Monoclinic Nb2AlGa from first principles

This crystal was derived from NbGa (I41/amd) by making a 2 + 2 superlattice of Ga and Al (110) planes.

Method
Structure relaxed by r2SCAN in the program VASP. Relaxed separately: PBEsol (VASP) and the machine-learned potential PET-OMat-S.

Computing times, on virtual CPUs of a shared Intel Xeon server
Method | k-points | One run
r2SCAN (VASP) | 6×6×6 | 5.9 min on 16 CPUs
PBEsol (VASP) | 6×6×6 | 3.7 min on 8 CPUs
PET-OMat-S | n/a | under 1 s on 1 CPU
One run is the wall time to compute the 16-atom cell from scratch, at fixed geometry with those k-points, plus any analysis of its bands, orbitals and charges, which differs between methods.

The density of states is a broadened average over interpolated bands, and can be 20% or more from the value at the Fermi level itself. The k-mesh alone can make changes of about 3% in the density of states, so its trend here is hardly resolved.

Structure
data_Nb2AlGa
_symmetry_space_group_name_H-M 'P2/c'
_symmetry_Int_Tables_number 13
_cell_length_a 5.181
_cell_length_b 5.179
_cell_length_c 10.279
_cell_angle_alpha 90
_cell_angle_beta 104.59
_cell_angle_gamma 90
loop_
_atom_site_label
_atom_site_fract_x
_atom_site_fract_y
_atom_site_fract_z
Al1 0.1679 0.1276 0.5795
Ga1 0.665 0.3771 0.0821
Nb1 0.2943 0.1232 0.8458
Nb2 0.1997 0.3723 0.1525

Stability
At 0 K, PET-OMat-S finds no imaginary vibration in a supercell of 64 atoms.

Properties
Formation energy (eV/atom): r2SCAN gives −0.348, PBEsol gives −0.285, PET-OMat-S gives −0.269
Volume per atom (Å³): r2SCAN gives 16.68, PBEsol gives 16.42, PET-OMat-S gives 17.01
Bulk modulus (GPa): PET-OMat-S gives 142
Density of states within 0.4 eV of E_F (states/eV per atom): r2SCAN gives 0.34, PBEsol gives 0.36

It has no band gap in r2SCAN, and the states at the Fermi level are mainly Nb d.